Relaxed structures: VFeNiSi

Hydrostatic pressure was applied to VFeNiSi. The atoms and the lattice relaxed at each pressure.

VFeNiSi (I-4m2), at 4 GPa, spin-polarized, relaxed in PBE (VASP):
{"group": "I-4m2", "cell": {"a": 4.059, "c": 5.479}, "sites": [["Fe", "2d", 0, 0.5, 0.75], ["Ni", "2c", 0, 0.5, 0.25], ["Si", "2b", 0, 0, 0.5], ["V", "2a", 0, 0, 0]]}

VFeNiSi (I-4m2), at 8 GPa, spin-polarized, relaxed in PBE (VASP):
{"group": "I-4m2", "cell": {"a": 4.038, "c": 5.444}, "sites": [["Fe", "2d", 0, 0.5, 0.75], ["Ni", "2c", 0, 0.5, 0.25], ["Si", "2b", 0, 0, 0.5], ["V", "2a", 0, 0, 0]]}

VFeNiSi (I-4m2), at 12 GPa, spin-polarized, relaxed in PBE (VASP):
{"group": "I-4m2", "cell": {"a": 4.018, "c": 5.412}, "sites": [["Fe", "2d", 0, 0.5, 0.75], ["Ni", "2c", 0, 0.5, 0.25], ["Si", "2b", 0, 0, 0.5], ["V", "2a", 0, 0, 0]]}

VFeNiSi (I-4m2), at 16 GPa, spin-polarized, relaxed in PBE (VASP):
{"group": "I-4m2", "cell": {"a": 3.999, "c": 5.383}, "sites": [["Fe", "2d", 0, 0.5, 0.75], ["Ni", "2c", 0, 0.5, 0.25], ["Si", "2b", 0, 0, 0.5], ["V", "2a", 0, 0, 0]]}
